Relaxed structures: SrBi2SnO6

In SrBi2SnO6, every Bi atom was replaced by Al, Y or La. Each began in the structure of SrBi2SnO6, and the atoms and the lattice relaxed within its symmetry.

SrY2SnO6 (R32), held on the lattice of SrBi2SnO6, relaxed in PBE (VASP):
{"group": "R32", "cell": {"a": 6.151, "c": 15.831}, "sites": [["O", "9d", 0, 0.3973, 0], ["O", "9e", 0, 0.6745, 0.5], ["Sn", "3b", 0, 0, 0.5], ["Sr", "3a", 0, 0, 0], ["Y", "6c", 0, 0, 0.2611]]}
